Crystal record: PdSnBi2 (Cmmm)

PdSnBi2 was derived from AuSnSb2 (P2/m) by replacing Au by Pd, then replacing Sb by Bi.

Method
Structure relaxed by r2SCAN in our DFT code. Relaxed separately: PBEsol (our DFT code), r2SCAN+SOC (our DFT code) and the machine-learned potential PET-OMat-S.

Computing times, on virtual CPUs of a shared AMD EPYC server
Method | k-points | One run
r2SCAN (our DFT code) | 8×10×8 | 52 s on 1 CPU
r2SCAN (VASP) | 8×10×8 | not given
PBEsol (our DFT code) | 8×10×8 | 40 s on 1 CPU
r2SCAN-L (VASP) | 8×10×8 | not given
r2SCAN+SOC (our DFT code) | 8×10×8 | 58 s on 2 CPUs
PET-OMat-S | n/a | under 1 s on 1 CPU
PBEsol+DMFT (w2dynamics) | 8×8×8 | not given
One run is the wall time to compute the 4-atom cell from scratch, at fixed geometry with those k-points, plus any analysis of its bands, orbitals and charges, which differs between methods. DMFT's k-points and times are for primitive cells, which can have fewer atoms, and one run covers its bands and all the iterations of its loop.

The density of states is a broadened average over interpolated bands, and can be 20% or more from the value at the Fermi level itself.

Structure
The crystal is orthorhombic (Cmmm). Its primitive cell in POSCAR format:
PdSnBi2
1.0
5.276 0 -0.1643
0 4.2285 0
-1.8156 0 4.9565
Sn Bi Pd
1 2 1
Direct
0.5 0 0.5
0.2031 0.5 0.7969
0.7969 0.5 0.2031
0 0 0

Properties
Property | r2SCAN | PBEsol | r2SCAN+SOC | PET-OMat-S
Formation energy (eV/atom) | 0.004 | −0.062 | 0.025 | −0.052
Volume per atom (Å³) | 27.33 | 26.69 | 27.48 | 28.07
Bulk modulus (GPa) | n/a | 60 | n/a | 49
Density of states at E_F (states/eV per atom) | 0.56 | 0.57 | 0.54 | n/a
Shear modulus (GPa) | n/a | 11 | n/a | 15
Debye temperature from elasticity (K) | n/a | 116 | n/a | 137
Highest phonon at Γ (cm⁻¹) | 159 | 170 | n/a | 152

It has no band gap in r2SCAN. The hybrid HISS in our DFT code has no result, as it relaxes the crystal to another structure. The hybrid HSE06 in our DFT code has no result, as it relaxes the crystal to another structure. Dynamical mean-field theory (PBEsol+DMFT in w2dynamics; U = 5.1 eV and J = 0.7 eV on Pd d) describes the paramagnet at 600 K. Such results depend on U and J. The paramagnet is a Fermi liquid. It has a mass enhancement of 1.0 and no large unscreened d moment.

Stability
At 0 K, r2SCAN finds no imaginary vibration at the zone centre, though PET-OMat-S finds a vibration that is very soft or unstable.